Relaxed structures: AgCu3Zn4

In AgCu3Zn4, one Cu atom in 12 (site 3 of 3) was replaced by Ga, Cd or Au. All runs used one cell of 32 atoms, in which the atoms and the lattice relaxed.

Ga substituting for Cu (site 3 of 3) in AgCu3Zn4 (P4/mmm), 1 in 12, relaxed in r2SCAN (doubtful: the k-mesh, or the interpolation on it, may be too coarse):
{"group": "I4/mmm", "cell": {"a": 7.67, "c": 14.569}, "sites": [["Ag", "4d", 0, 0.5, 0.25], ["Ag", "4e", 0, 0, 0.2457], ["Cu", "2a", 0, 0, 0], ["Cu", "4c", 0, 0.5, 0], ["Cu", "8f", 0.25, 0.25, 0.25], ["Cu", "8h", 0.2475, 0.2475, 0.5], ["Ga", "2b", 0, 0, 0.5], ["Zn", "16n", 0, 0.2508, 0.1161], ["Zn", "16n", 0, 0.2529, 0.3778]]}

Ga substituting for Cu (site 3 of 3) in AgCu3Zn4 (P4/mmm), 1 in 12, relaxed in PBEsol (doubtful: the k-mesh, or the interpolation on it, may be too coarse):
{"group": "I4/mmm", "cell": {"a": 7.627, "c": 14.51}, "sites": [["Ag", "4d", 0, 0.5, 0.25], ["Ag", "4e", 0, 0, 0.2464], ["Cu", "2a", 0, 0, 0], ["Cu", "4c", 0, 0.5, 0], ["Cu", "8f", 0.25, 0.25, 0.25], ["Cu", "8h", 0.248, 0.248, 0.5], ["Ga", "2b", 0, 0, 0.5], ["Zn", "16n", 0, 0.2506, 0.1168], ["Zn", "16n", 0, 0.2531, 0.3777]]}

Cd substituting for Cu (site 3 of 3) in AgCu3Zn4 (P4/mmm), 1 in 12, relaxed in r2SCAN (doubtful: the k-mesh, or the interpolation on it, may be too coarse):
{"group": "I4/mmm", "cell": {"a": 7.902, "c": 13.894}, "sites": [["Ag", "4d", 0, 0.5, 0.25], ["Ag", "4e", 0, 0, 0.2478], ["Cd", "2a", 0, 0, 0], ["Cu", "2b", 0, 0, 0.5], ["Cu", "4c", 0, 0.5, 0], ["Cu", "8f", 0.25, 0.25, 0.25], ["Cu", "8h", 0.2479, 0.2479, 0.5], ["Zn", "16n", 0, 0.2476, 0.3822], ["Zn", "16n", 0, 0.2608, 0.1222]]}

Cd substituting for Cu (site 3 of 3) in AgCu3Zn4 (P4/mmm), 1 in 12, relaxed in PBEsol (doubtful: the k-mesh, or the interpolation on it, may be too coarse):
{"group": "I4/mmm", "cell": {"a": 7.802, "c": 14.029}, "sites": [["Ag", "4d", 0, 0.5, 0.25], ["Ag", "4e", 0, 0, 0.2521], ["Cd", "2b", 0, 0, 0.5], ["Cu", "2a", 0, 0, 0], ["Cu", "4c", 0, 0.5, 0], ["Cu", "8f", 0.25, 0.25, 0.25], ["Cu", "8h", 0.2474, 0.2474, 0], ["Zn", "16n", 0, 0.2477, 0.1184], ["Zn", "16n", 0, 0.2603, 0.3775]]}

Au substituting for Cu (site 3 of 3) in AgCu3Zn4 (P4/mmm), 1 in 12, relaxed in r2SCAN (doubtful: the k-mesh, or the interpolation on it, may be too coarse):
{"group": "I4/mmm", "cell": {"a": 7.814, "c": 14.118}, "sites": [["Ag", "4d", 0, 0.5, 0.25], ["Ag", "4e", 0, 0, 0.2509], ["Au", "2b", 0, 0, 0.5], ["Cu", "2a", 0, 0, 0], ["Cu", "4c", 0, 0.5, 0], ["Cu", "8f", 0.25, 0.25, 0.25], ["Cu", "8h", 0.2471, 0.2471, 0], ["Zn", "16n", 0, 0.2486, 0.1182], ["Zn", "16n", 0, 0.2571, 0.3789]]}

Au substituting for Cu (site 3 of 3) in AgCu3Zn4 (P4/mmm), 1 in 12, relaxed in PBEsol (doubtful: the k-mesh, or the interpolation on it, may be too coarse):
{"group": "I4/mmm", "cell": {"a": 7.762, "c": 14.091}, "sites": [["Ag", "4d", 0, 0.5, 0.25], ["Ag", "4e", 0, 0, 0.251], ["Au", "2b", 0, 0, 0.5], ["Cu", "2a", 0, 0, 0], ["Cu", "4c", 0, 0.5, 0], ["Cu", "8f", 0.25, 0.25, 0.25], ["Cu", "8h", 0.2471, 0.2471, 0], ["Zn", "16n", 0, 0.2485, 0.1187], ["Zn", "16n", 0, 0.2569, 0.3786]]}
